PbGeO4 (Cmmm)

This crystal was built from SnGeO4 (P2/m; itself made from SnO2 by substitution) by replacing Sn by Si, then replacing Si by Pb.

PBE: plane-wave DFT (Quantum ESPRESSO), gave the structure
MACE-MPA-0: machine-learned potential, relaxed for itself

Computing times, on virtual CPUs of a shared server
Method | k-points | One run
PBE (Quantum ESPRESSO) | 6×10×6 | 1.9 min on 2 CPUs
r2SCAN+rVV10 (VASP) | 6×10×6 | not given
MACE-MPA-0 | n/a | under 1 s on 1 CPU
One run is the wall time to compute the 6-atom cell from scratch, at fixed geometry with those k-points, plus any analysis of its bands, orbitals and charges, which differs between methods.

The crystal is orthorhombic (Cmmm). Its primitive cell in fractional coordinates:
a, b, c = 4.773, 3.166, 4.773 Å; α, β, γ = 90°, 91.24°, 90°
O 0.2826 0 0.2826
O 0.8242 0.5 0.1758
O 0.1758 0.5 0.8242
O 0.7174 0 0.7174
Ge 0 0 0
Pb 0.5 0.5 0.5

Ge has 6 O at 1.89 to 1.99 Å; Pb has 6 O at 2.15 to 2.21 Å.

At 0 K, MACE-MPA-0 finds no imaginary vibration in a supercell of 48 atoms.

Property | Method and value
Formation energy (eV/atom) | PBE gives −1.088, MACE-MPA-0 gives −1.302
Volume per atom (Å³) | PBE gives 12.02, MACE-MPA-0 gives 12.14
Bulk modulus (GPa) | MACE-MPA-0 gives 164

It has no band gap in PBE.